Relaxed structures: Cd4ZnS4Te

In Cd4ZnS4Te, one Cd atom in 16 (site 4 of 4) was replaced by Al, Cu or Au. All runs used one cell of 40 atoms, in which the atoms and the lattice relaxed.

Cd4ZnS4Te (R3m), relaxed in r2SCAN:
{"group": "R3m", "cell": {"a": 4.171, "c": 51.657}, "sites": [["Cd", "3a", 0, 0, 0.2028], ["Cd", "3a", 0, 0, 0.4055], ["Cd", "3a", 0, 0, 0.8038], ["Cd", "3a", 0, 0, 0.9921], ["S", "3a", 0, 0, 0.2521], ["S", "3a", 0, 0, 0.4542], ["S", "3a", 0, 0, 0.6425], ["S", "3a", 0, 0, 0.853], ["Te", "3a", 0, 0, 0.0466], ["Zn", "3a", 0, 0, 0.5975]]}

Cd4ZnS4Te (R3m), relaxed in r2SCAN+D4:
{"group": "R3m", "cell": {"a": 4.153, "c": 51.482}, "sites": [["Cd", "3a", 0, 0, 0.0079], ["Cd", "3a", 0, 0, 0.1961], ["Cd", "3a", 0, 0, 0.5945], ["Cd", "3a", 0, 0, 0.7971], ["S", "3a", 0, 0, 0.147], ["S", "3a", 0, 0, 0.3576], ["S", "3a", 0, 0, 0.5458], ["S", "3a", 0, 0, 0.7479], ["Te", "3a", 0, 0, 0.9535], ["Zn", "3a", 0, 0, 0.4026]]}

Cd4ZnS4Te (R3m), relaxed in HSEsol:
{"group": "R3m", "cell": {"a": 4.129, "c": 51.136}, "sites": [["Cd", "3a", 0, 0, 0.0077], ["Cd", "3a", 0, 0, 0.1962], ["Cd", "3a", 0, 0, 0.5945], ["Cd", "3a", 0, 0, 0.7973], ["S", "3a", 0, 0, 0.1471], ["S", "3a", 0, 0, 0.3573], ["S", "3a", 0, 0, 0.5459], ["S", "3a", 0, 0, 0.748], ["Te", "3a", 0, 0, 0.9533], ["Zn", "3a", 0, 0, 0.4026]]}

Al substituting for Cd (site 4 of 4) in Cd4ZnS4Te (R3m), 1 in 16, relaxed in r2SCAN:
{"group": "R3m", "cell": {"a": 8.347, "c": 51.423}, "sites": [["Al", "3a", 0, 0, 0.7035], ["Cd", "3a", 0, 0, 0.3022], ["Cd", "3a", 0, 0, 0.49], ["Cd", "3a", 0, 0, 0.9085], ["Cd", "9b", 0.0008, 0.5004, 0.4925], ["Cd", "9b", 0.0075, 0.5038, 0.3046], ["Cd", "9b", 0.1684, 0.3368, 0.2381], ["Cd", "9b", 0.1691, 0.3382, 0.0361], ["S", "3a", 0, 0, 0.1429], ["S", "3a", 0, 0, 0.3518], ["S", "3a", 0, 0, 0.748], ["S", "3a", 0, 0, 0.958], ["S", "9b", 0.0008, 0.5004, 0.7519], ["S", "9b", 0.0305, 0.5153, 0.3552], ["S", "9b", 0.1676, 0.3351, 0.2872], ["S", "9b", 0.1687, 0.3374, 0.4748], ["Te", "3a", 0, 0, 0.5448], ["Te", "9b", 0.0058, 0.5029, 0.5473], ["Zn", "3a", 0, 0, 0.0978], ["Zn", "9b", 0.0064, 0.5032, 0.0965]]}

Al substituting for Cd (site 4 of 4) in Cd4ZnS4Te (R3m), 1 in 16, relaxed in PBEsol:
{"group": "R3m", "cell": {"a": 8.272, "c": 50.972}, "sites": [["Al", "3a", 0, 0, 0.7034], ["Cd", "3a", 0, 0, 0.3022], ["Cd", "3a", 0, 0, 0.4902], ["Cd", "3a", 0, 0, 0.9085], ["Cd", "9b", 0.0009, 0.5005, 0.4925], ["Cd", "9b", 0.0072, 0.5036, 0.3044], ["Cd", "9b", 0.1682, 0.3364, 0.2381], ["Cd", "9b", 0.1692, 0.3383, 0.0362], ["S", "3a", 0, 0, 0.1431], ["S", "3a", 0, 0, 0.3518], ["S", "3a", 0, 0, 0.7483], ["S", "3a", 0, 0, 0.9578], ["S", "9b", 0.0011, 0.5005, 0.752], ["S", "9b", 0.0271, 0.5135, 0.355], ["S", "9b", 0.1675, 0.3349, 0.2872], ["S", "9b", 0.1686, 0.3371, 0.4749], ["Te", "3a", 0, 0, 0.5448], ["Te", "9b", 0.0062, 0.5031, 0.5472], ["Zn", "3a", 0, 0, 0.0977], ["Zn", "9b", 0.0054, 0.5027, 0.0963]]}

Al substituting for Cd (site 4 of 4) in Cd4ZnS4Te (R3m), 1 in 16, relaxed in r2SCAN+D4:
{"group": "R3m", "cell": {"a": 8.311, "c": 51.226}, "sites": [["Al", "3a", 0, 0, 0.2964], ["Cd", "3a", 0, 0, 0.0913], ["Cd", "3a", 0, 0, 0.5102], ["Cd", "3a", 0, 0, 0.6978], ["Cd", "9b", 0.004, 0.502, 0.0953], ["Cd", "9b", 0.0043, 0.5022, 0.2972], ["Cd", "9b", 0.167, 0.3341, 0.8408], ["Cd", "9b", 0.1705, 0.3409, 0.0287], ["S", "3a", 0, 0, 0.0418], ["S", "3a", 0, 0, 0.2519], ["S", "3a", 0, 0, 0.6482], ["S", "3a", 0, 0, 0.8571], ["S", "9b", 0.0019, 0.501, 0.0461], ["S", "9b", 0.0044, 0.5022, 0.8586], ["S", "9b", 0.1671, 0.3342, 0.5814], ["S", "9b", 0.1818, 0.3637, 0.9781], ["Te", "3a", 0, 0, 0.4555], ["Te", "9b", 0.1697, 0.3394, 0.7861], ["Zn", "3a", 0, 0, 0.9023], ["Zn", "9b", 0.1696, 0.3393, 0.237]]}

Al substituting for Cd (site 4 of 4) in Cd4ZnS4Te (R3m), 1 in 16, relaxed in HSE06:
{"group": "R3m", "cell": {"a": 8.368, "c": 51.517}, "sites": [["Al", "3a", 0, 0, 0.2968], ["Cd", "3a", 0, 0, 0.0919], ["Cd", "3a", 0, 0, 0.5094], ["Cd", "3a", 0, 0, 0.6977], ["Cd", "9b", 0.0025, 0.5013, 0.0952], ["Cd", "9b", 0.005, 0.5025, 0.2973], ["Cd", "9b", 0.1671, 0.3342, 0.8408], ["Cd", "9b", 0.1702, 0.3404, 0.029], ["S", "3a", 0, 0, 0.0425], ["S", "3a", 0, 0, 0.2524], ["S", "3a", 0, 0, 0.6481], ["S", "3a", 0, 0, 0.8568], ["S", "9b", 0.0014, 0.5007, 0.0461], ["S", "9b", 0.0035, 0.5017, 0.8582], ["S", "9b", 0.167, 0.334, 0.5816], ["S", "9b", 0.1818, 0.3636, 0.9784], ["Te", "3a", 0, 0, 0.4547], ["Te", "9b", 0.1693, 0.3386, 0.786], ["Zn", "3a", 0, 0, 0.9021], ["Zn", "9b", 0.17, 0.3399, 0.2367]]}

Cu substituting for Cd (site 4 of 4) in Cd4ZnS4Te (R3m), 1 in 16, spin-polarized, relaxed in r2SCAN:
{"group": "R3m", "cell": {"a": 8.238, "c": 51.77}, "sites": [["Cd", "3a", 0, 0, 0.3046], ["Cd", "3a", 0, 0, 0.4895], ["Cd", "3a", 0, 0, 0.9082], ["Cd", "9b", 0.0009, 0.5004, 0.4913], ["Cd", "9b", 0.0034, 0.5017, 0.3068], ["Cd", "9b", 0.006, 0.503, 0.7023], ["Cd", "9b", 0.1682, 0.3364, 0.2398], ["Cu", "3a", 0, 0, 0.7035], ["S", "3a", 0, 0, 0.1422], ["S", "3a", 0, 0, 0.353], ["S", "3a", 0, 0, 0.7488], ["S", "3a", 0, 0, 0.956], ["S", "9b", 0.0007, 0.5003, 0.7517], ["S", "9b", 0.0234, 0.5117, 0.355], ["S", "9b", 0.1676, 0.3353, 0.2876], ["S", "9b", 0.1678, 0.3357, 0.4746], ["Te", "3a", 0, 0, 0.545], ["Te", "9b", 0.0026, 0.5013, 0.5464], ["Zn", "3a", 0, 0, 0.0965], ["Zn", "9b", 0.1705, 0.341, 0.4289]]}

Cu substituting for Cd (site 4 of 4) in Cd4ZnS4Te (R3m), 1 in 16, spin-polarized, relaxed in PBEsol:
{"group": "R3m", "cell": {"a": 8.154, "c": 51.352}, "sites": [["Cd", "3a", 0, 0, 0.3048], ["Cd", "3a", 0, 0, 0.4896], ["Cd", "3a", 0, 0, 0.9084], ["Cd", "9b", 0.001, 0.5005, 0.4913], ["Cd", "9b", 0.0031, 0.5016, 0.307], ["Cd", "9b", 0.0071, 0.5036, 0.7021], ["Cd", "9b", 0.168, 0.3361, 0.24], ["Cu", "3a", 0, 0, 0.7036], ["S", "3a", 0, 0, 0.1421], ["S", "3a", 0, 0, 0.3531], ["S", "3a", 0, 0, 0.7485], ["S", "3a", 0, 0, 0.9561], ["S", "9b", 0.0005, 0.5003, 0.7516], ["S", "9b", 0.0253, 0.5126, 0.3551], ["S", "9b", 0.1677, 0.3354, 0.2877], ["S", "9b", 0.1678, 0.3355, 0.4745], ["Te", "3a", 0, 0, 0.5449], ["Te", "9b", 0.0029, 0.5014, 0.5463], ["Zn", "3a", 0, 0, 0.0963], ["Zn", "9b", 0.1705, 0.3409, 0.4286]]}

Cu substituting for Cd (site 4 of 4) in Cd4ZnS4Te (R3m), 1 in 16, spin-polarized, relaxed in r2SCAN+D4:
{"group": "R3m", "cell": {"a": 8.2, "c": 51.599}, "sites": [["Cd", "3a", 0, 0, 0.4083], ["Cd", "3a", 0, 0, 0.8047], ["Cd", "3a", 0, 0, 0.9894], ["Cd", "9b", 0.0009, 0.5004, 0.9913], ["Cd", "9b", 0.0035, 0.5017, 0.8069], ["Cd", "9b", 0.0063, 0.5031, 0.2023], ["Cd", "9b", 0.1683, 0.3367, 0.7398], ["Cu", "3a", 0, 0, 0.2036], ["S", "3a", 0, 0, 0.2489], ["S", "3a", 0, 0, 0.4561], ["S", "3a", 0, 0, 0.6421], ["S", "3a", 0, 0, 0.853], ["S", "9b", 0.0006, 0.5003, 0.2518], ["S", "9b", 0.0239, 0.5119, 0.855], ["S", "9b", 0.1677, 0.3354, 0.7876], ["S", "9b", 0.1679, 0.3358, 0.9745], ["Te", "3a", 0, 0, 0.0448], ["Te", "9b", 0.0027, 0.5013, 0.0463], ["Zn", "3a", 0, 0, 0.5965], ["Zn", "9b", 0.1705, 0.341, 0.9288]]}

Au substituting for Cd (site 4 of 4) in Cd4ZnS4Te (R3m), 1 in 16, spin-polarized, relaxed in r2SCAN:
{"group": "R3m", "cell": {"a": 8.271, "c": 52.005}, "sites": [["Au", "3a", 0, 0, 0.2945], ["Cd", "3a", 0, 0, 0.0937], ["Cd", "3a", 0, 0, 0.5085], ["Cd", "3a", 0, 0, 0.695], ["Cd", "9b", 0.0003, 0.5001, 0.6946], ["Cd", "9b", 0.1669, 0.3339, 0.8423], ["Cd", "9b", 0.1671, 0.3341, 0.4269], ["Cd", "9b", 0.169, 0.3379, 0.631], ["S", "3a", 0, 0, 0.046], ["S", "3a", 0, 0, 0.2472], ["S", "3a", 0, 0, 0.6468], ["S", "3a", 0, 0, 0.8581], ["S", "9b", 0.0002, 0.5001, 0.0459], ["S", "9b", 0.1668, 0.3335, 0.5816], ["S", "9b", 0.1672, 0.3345, 0.1913], ["S", "9b", 0.1704, 0.3409, 0.9799], ["Te", "3a", 0, 0, 0.4537], ["Te", "9b", 0.0001, 0.5001, 0.454], ["Zn", "3a", 0, 0, 0.9034], ["Zn", "9b", 0.0026, 0.5013, 0.9035]]}

Au substituting for Cd (site 4 of 4) in Cd4ZnS4Te (R3m), 1 in 16, spin-polarized, relaxed in PBEsol:
{"group": "R3m", "cell": {"a": 8.194, "c": 51.529}, "sites": [["Au", "3a", 0, 0, 0.2053], ["Cd", "3a", 0, 0, 0.4064], ["Cd", "3a", 0, 0, 0.8049], ["Cd", "3a", 0, 0, 0.9916], ["Cd", "9b", 0.0005, 0.5003, 0.9911], ["Cd", "9b", 0.0008, 0.5004, 0.4066], ["Cd", "9b", 0.0051, 0.5026, 0.2022], ["Cd", "9b", 0.167, 0.334, 0.1388], ["S", "3a", 0, 0, 0.2526], ["S", "3a", 0, 0, 0.4541], ["S", "3a", 0, 0, 0.6419], ["S", "3a", 0, 0, 0.8533], ["S", "9b", 0.0001, 0.5001, 0.2517], ["S", "9b", 0.0011, 0.5006, 0.642], ["S", "9b", 0.0093, 0.5046, 0.8535], ["S", "9b", 0.1668, 0.3337, 0.7876], ["Te", "3a", 0, 0, 0.0463], ["Te", "9b", 0.1668, 0.3335, 0.3793], ["Zn", "3a", 0, 0, 0.5964], ["Zn", "9b", 0.1678, 0.3356, 0.9297]]}

Au substituting for Cd (site 4 of 4) in Cd4ZnS4Te (R3m), 1 in 16, spin-polarized, relaxed in r2SCAN+D4:
{"group": "R3m", "cell": {"a": 8.232, "c": 51.841}, "sites": [["Au", "3a", 0, 0, 0.2058], ["Cd", "3a", 0, 0, 0.4064], ["Cd", "3a", 0, 0, 0.805], ["Cd", "3a", 0, 0, 0.9916], ["Cd", "9b", 0.0006, 0.5003, 0.9909], ["Cd", "9b", 0.0011, 0.5005, 0.4065], ["Cd", "9b", 0.0048, 0.5024, 0.2024], ["Cd", "9b", 0.1668, 0.3336, 0.1388], ["S", "3a", 0, 0, 0.253], ["S", "3a", 0, 0, 0.454], ["S", "3a", 0, 0, 0.6418], ["S", "3a", 0, 0, 0.8533], ["S", "9b", 0.0002, 0.5001, 0.2518], ["S", "9b", 0.0014, 0.5007, 0.6419], ["S", "9b", 0.0079, 0.504, 0.8534], ["S", "9b", 0.1667, 0.3335, 0.7875], ["Te", "3a", 0, 0, 0.0463], ["Te", "9b", 0.1667, 0.3334, 0.3791], ["Zn", "3a", 0, 0, 0.5965], ["Zn", "9b", 0.1677, 0.3355, 0.9298]]}

Au substituting for Cd (site 4 of 4) in Cd4ZnS4Te (R3m), 1 in 16, spin-polarized, relaxed in HSE06:
{"group": "R3m", "cell": {"a": 8.286, "c": 52.133}, "sites": [["Au", "3a", 0, 0, 0.2953], ["Cd", "3a", 0, 0, 0.0935], ["Cd", "3a", 0, 0, 0.5087], ["Cd", "3a", 0, 0, 0.695], ["Cd", "9b", 0.0005, 0.5003, 0.6945], ["Cd", "9b", 0.1669, 0.3337, 0.4267], ["Cd", "9b", 0.1669, 0.3339, 0.8424], ["Cd", "9b", 0.169, 0.338, 0.6311], ["S", "3a", 0, 0, 0.0461], ["S", "3a", 0, 0, 0.2475], ["S", "3a", 0, 0, 0.6468], ["S", "3a", 0, 0, 0.8578], ["S", "9b", 0.0002, 0.5001, 0.0458], ["S", "9b", 0.1667, 0.3335, 0.5817], ["S", "9b", 0.1671, 0.3342, 0.191], ["S", "9b", 0.1694, 0.3389, 0.9801], ["Te", "3a", 0, 0, 0.4536], ["Te", "9b", 0.0003, 0.5002, 0.4538], ["Zn", "3a", 0, 0, 0.9035], ["Zn", "9b", 0.0038, 0.5019, 0.9036]]}

Au substituting for Cd (site 4 of 4) in Cd4ZnS4Te (R3m), 1 in 16, spin-polarized, relaxed in HSEsol:
{"group": "R3m", "cell": {"a": 8.18, "c": 51.535}, "sites": [["Au", "3a", 0, 0, 0.7052], ["Cd", "3a", 0, 0, 0.3052], ["Cd", "3a", 0, 0, 0.4914], ["Cd", "3a", 0, 0, 0.9065], ["Cd", "9b", 0.0006, 0.5003, 0.4909], ["Cd", "9b", 0.0007, 0.5004, 0.9067], ["Cd", "9b", 0.0051, 0.5026, 0.7022], ["Cd", "9b", 0.167, 0.3339, 0.639], ["S", "3a", 0, 0, 0.1421], ["S", "3a", 0, 0, 0.3533], ["S", "3a", 0, 0, 0.7527], ["S", "3a", 0, 0, 0.9539], ["S", "9b", 0.0001, 0.5, 0.7517], ["S", "9b", 0.0012, 0.5006, 0.1422], ["S", "9b", 0.0069, 0.5034, 0.3534], ["S", "9b", 0.1668, 0.3336, 0.2875], ["Te", "3a", 0, 0, 0.5463], ["Te", "9b", 0.1668, 0.3336, 0.8793], ["Zn", "3a", 0, 0, 0.0964], ["Zn", "9b", 0.1682, 0.3364, 0.4296]]}
